Relaxed structures: Ba2LaCu3O7

One point defect at a time was put into Ba2LaCu3O7: O vacancy (site 2 of 4); O vacancy (site 4 of 4). The perfect cell has 26 atoms. Its lattice was held, and the atoms relaxed.

A neutral O vacancy (site 2 of 4) in Ba2LaCu3O7 (Pmmm), 26-atom cell, relaxed in PBE (VASP):
{"group": "Fmmm", "cell": {"a": 7.823, "b": 7.969, "c": 23.848}, "sites": [["Ba", "16n", 0.2428, 0, 0.0938], ["Cu", "8h", 0, 0.239, 0], ["Cu", "16m", 0, 0.2483, 0.3245], ["La", "8d", 0.25, 0, 0.25], ["O", "4a", 0, 0, 0], ["O", "8i", 0, 0, 0.1826], ["O", "8i", 0, 0, 0.3148], ["O", "16j", 0.25, 0.25, 0.1843], ["O", "16m", 0, 0.2278, 0.4244]]}

A neutral O vacancy (site 4 of 4) in Ba2LaCu3O7 (Pmmm), 26-atom cell, relaxed in PBE (VASP):
25
Lattice="0 3.9847 3.9117 0 -3.9847 3.9117 11.9242 0 -3.9117" pbc="T T T"
O 7.549 0 -1.956
O 11.893 0 -1.956
Cu 11.91 1.992 -1.917
O 7.389 -1.992 0
La 5.881 -0.089 0
Ba 2.099 -0.007 0
Ba 9.885 -0.039 0
O 9.978 1.992 1.835
Cu 7.946 -1.992 1.856
O 1.867 1.992 1.931
Cu 4.117 1.992 1.929
Cu 11.91 1.992 1.917
O 1.867 -1.992 1.981
Cu 4.117 -1.992 1.983
O 4.384 0 1.956
O 7.549 0 1.956
O 11.893 0 1.956
O 9.978 -1.992 2.077
Cu 7.946 1.992 2.056
O 4.566 -1.992 3.912
Ba 2.099 0.007 3.912
Ba 9.885 0.039 3.912
La 5.881 0.089 3.912
O 4.365 1.992 3.912
O 4.384 0 5.868
